Relaxed structures: Pt5Ni6

One point defect at a time was put into Pt5Ni6: Ni vacancy (site 5 of 6); Pt-on-Ni antisite (site 5 of 6). The perfect cell has 33 atoms. Its lattice was held, and the atoms relaxed.

Pt5Ni6 (P1), spin-polarized, relaxed in PBEsol:
33
Lattice="-2.1942 -3.8117 -5.3215 5.3077 -5.8181 -0.0019 -6.0233 -2.004 5.3287" pbc="T T T"
Pt 1.609 -8.017 -3.856
Ni -2.203 -5.617 -3.398
Ni -0.668 -8.943 -2.938
Ni -1.467 -3.126 -2.939
Ni 0.051 -6.522 -2.461
Pt -3.678 -4.037 -1.94
Pt 0.831 -4.037 -1.943
Ni -2.186 -7.378 -1.491
Ni 2.323 -7.379 -1.494
Pt -5.961 -5.002 -1.02
Pt -1.452 -5.003 -1.023
Pt 3.056 -5.004 -1.026
Pt -4.426 -8.218 -0.528
Pt 0.083 -8.219 -0.531
Pt -0.717 -2.401 -0.532
Ni -3.709 -5.816 0.003
Ni 0.799 -5.816 0
Ni -2.181 -9.197 0.491
Ni -2.98 -3.38 0.49
Ni 1.528 -3.38 0.487
Pt -6.041 -6.772 0.972
Pt -1.533 -6.773 0.969
Pt 2.976 -6.774 0.966
Pt -5.213 -4.203 1.472
Pt -0.705 -4.204 1.469
Ni -3.718 -7.622 1.928
Ni 0.79 -7.623 1.925
Ni -2.982 -5.131 2.386
Ni -1.464 -8.526 2.865
Ni -2.263 -2.709 2.864
Pt -0.684 -6.042 3.382
Ni -4.5 -3.566 3.834
Ni -0.716 -7.821 5.326

Pt5Ni6 (P1), spin-polarized, relaxed in r2SCAN:
33
Lattice="-2.1882 -3.8328 -5.362 5.3473 -5.8928 0.0061 -6.0561 -2.026 5.3972" pbc="T T T"
Pt 1.621 -8.089 -3.856
Ni -2.192 -5.669 -3.418
Ni -1.458 -3.164 -2.957
Ni -0.641 -9.045 -2.941
Ni 0.051 -6.585 -2.468
Pt 0.854 -4.06 -1.957
Pt -3.677 -4.048 -1.948
Ni -2.163 -7.458 -1.481
Ni 2.367 -7.469 -1.491
Pt -1.45 -5.06 -1.033
Pt 3.081 -5.071 -1.042
Pt -5.98 -5.048 -1.023
Pt -4.405 -8.306 -0.474
Pt 0.126 -8.317 -0.484
Pt -0.691 -2.436 -0.5
Ni -3.719 -5.858 0.004
Ni 0.811 -5.869 -0.006
Ni -2.179 -9.289 0.541
Ni -2.996 -3.408 0.525
Ni 1.534 -3.419 0.515
Pt -6.052 -6.818 0.984
Pt -1.522 -6.829 0.974
Pt 3.009 -6.84 0.964
Pt -5.251 -4.234 1.526
Pt -0.721 -4.245 1.516
Ni -3.717 -7.706 1.97
Ni 0.813 -7.717 1.96
Ni -2.983 -5.201 2.431
Ni -1.474 -8.623 2.919
Ni -2.291 -2.741 2.903
Pt -0.672 -6.097 3.43
Ni -4.506 -3.614 3.89
Ni -0.714 -7.907 5.382

A neutral Ni vacancy (site 5 of 6) in Pt5Ni6 (P1), 33-atom cell, spin-polarized, relaxed in PBEsol:
32
Lattice="-2.1942 -3.8117 -5.3215 5.3077 -5.8181 -0.0019 -6.0233 -2.004 5.3287" pbc="T T T"
Pt 1.648 -8.034 -3.848
Ni -2.201 -5.621 -3.399
Ni -0.661 -8.937 -2.94
Ni 0.06 -6.517 -2.464
Pt -3.653 -4.029 -1.949
Pt 0.813 -4.034 -1.947
Ni -2.183 -7.374 -1.5
Ni 2.333 -7.384 -1.497
Pt -5.96 -5.003 -1.003
Pt -1.452 -5 -1.043
Pt 3.056 -5.002 -1.023
Pt -0.735 -2.411 -0.563
Pt -4.43 -8.213 -0.517
Pt 0.087 -8.22 -0.529
Ni -3.708 -5.812 0.007
Ni 0.802 -5.817 0.004
Ni -2.178 -9.196 0.498
Ni -2.981 -3.378 0.477
Ni 1.525 -3.371 0.486
Pt -6.061 -6.756 0.994
Pt -1.537 -6.775 0.973
Pt 2.993 -6.768 0.972
Pt -5.242 -4.211 1.483
Pt -0.71 -4.211 1.454
Ni -3.72 -7.636 1.934
Ni 0.79 -7.622 1.938
Ni -2.99 -5.13 2.391
Ni -1.469 -8.534 2.858
Ni -2.262 -2.707 2.864
Pt -0.684 -6.028 3.389
Ni -4.516 -3.572 3.839
Ni -6.018 -2.01 5.313

A neutral Ni vacancy (site 5 of 6) in Pt5Ni6 (P1), 33-atom cell, spin-polarized, relaxed in r2SCAN:
32
Lattice="-2.1882 -3.8328 -5.362 5.3473 -5.8928 0.0061 -6.0561 -2.026 5.3972" pbc="T T T"
Pt 1.653 -8.103 -3.851
Ni -2.186 -5.67 -3.441
Ni -0.636 -9.04 -2.939
Ni 0.064 -6.577 -2.469
Pt 0.828 -4.059 -1.959
Pt -3.661 -4.047 -1.95
Ni -2.161 -7.457 -1.485
Ni 2.382 -7.468 -1.493
Pt -1.454 -5.062 -1.054
Pt -5.981 -5.05 -1.007
Pt 3.078 -5.063 -1.043
Pt -4.416 -8.296 -0.474
Pt 0.126 -8.311 -0.487
Pt -0.721 -2.446 -0.526
Ni -3.712 -5.86 0.014
Ni 0.815 -5.872 0.002
Ni -2.178 -9.3 0.544
Ni -2.993 -3.412 0.515
Ni 1.534 -3.414 0.519
Pt -6.062 -6.801 1.008
Pt -1.531 -6.836 0.98
Pt 3.024 -6.833 0.975
Pt -0.713 -4.254 1.503
Pt -5.246 -4.238 1.528
Ni -3.722 -7.721 1.978
Ni 0.804 -7.707 1.969
Ni -2.988 -5.208 2.437
Ni -1.472 -8.634 2.915
Ni -2.292 -2.739 2.903
Pt -0.677 -6.084 3.44
Ni -4.528 -3.623 3.895
Ni -0.705 -7.909 5.368

A neutral Pt-on-Ni antisite (site 5 of 6) in Pt5Ni6 (P1), 33-atom cell, spin-polarized, relaxed in PBEsol:
33
Lattice="-2.1942 -3.8117 -5.3215 5.3077 -5.8181 -0.0019 -6.0233 -2.004 5.3287" pbc="T T T"
Pt 1.53 -7.995 -3.864
Ni -2.202 -5.63 -3.384
Pt -1.477 -3.099 -2.961
Ni -0.684 -8.949 -2.931
Ni 0.033 -6.517 -2.451
Pt -3.718 -4.055 -1.924
Pt 0.85 -4.046 -1.941
Ni -2.189 -7.379 -1.482
Ni 2.299 -7.368 -1.482
Pt -5.968 -5.008 -1.018
Pt -1.456 -5.01 -0.996
Pt 3.058 -5.01 -1.031
Pt -4.422 -8.228 -0.545
Pt 0.077 -8.213 -0.531
Pt -0.69 -2.391 -0.486
Ni -3.705 -5.83 0.003
Ni 0.798 -5.813 0.005
Ni -2.186 -9.175 0.467
Ni -2.966 -3.371 0.483
Ni 1.513 -3.389 0.481
Pt -6.008 -6.803 0.948
Pt -1.526 -6.774 0.973
Pt 2.969 -6.771 0.966
Pt -5.154 -4.195 1.452
Pt -0.707 -4.204 1.483
Ni -3.709 -7.627 1.924
Ni 0.797 -7.617 1.92
Ni -2.969 -5.139 2.381
Ni -1.427 -8.503 2.88
Ni -2.27 -2.714 2.861
Pt -0.682 -6.047 3.379
Ni -4.487 -3.57 3.825
Ni -0.722 -7.819 5.303

A neutral Pt-on-Ni antisite (site 5 of 6) in Pt5Ni6 (P1), 33-atom cell, spin-polarized, relaxed in r2SCAN:
33
Lattice="-2.1882 -3.8328 -5.362 5.3473 -5.8928 0.0061 -6.0561 -2.026 5.3972" pbc="T T T"
Pt 1.546 -8.073 -3.862
Ni -2.197 -5.676 -3.403
Pt -1.471 -3.137 -2.985
Ni -0.658 -9.05 -2.937
Ni 0.037 -6.581 -2.459
Pt 0.874 -4.067 -1.951
Pt -3.728 -4.069 -1.933
Ni -2.165 -7.461 -1.473
Ni 2.335 -7.456 -1.483
Pt -5.987 -5.052 -1.02
Pt -1.457 -5.065 -1.009
Pt 3.088 -5.081 -1.048
Pt -4.4 -8.317 -0.485
Pt 0.117 -8.311 -0.482
Pt -0.676 -2.429 -0.462
Ni -3.718 -5.87 0.004
Ni 0.809 -5.866 -0.007
Ni -2.177 -9.271 0.522
Ni -2.981 -3.4 0.518
Ni 1.522 -3.425 0.511
Pt -6.02 -6.847 0.962
Pt -1.52 -6.828 0.979
Pt 2.992 -6.84 0.96
Pt -5.171 -4.224 1.509
Pt -0.721 -4.244 1.526
Ni -3.712 -7.712 1.965
Ni 0.818 -7.707 1.955
Ni -2.973 -5.206 2.435
Ni -1.429 -8.599 2.931
Ni -2.29 -2.745 2.906
Pt -0.671 -6.102 3.427
Ni -4.493 -3.615 3.889
Ni -0.712 -7.917 5.356
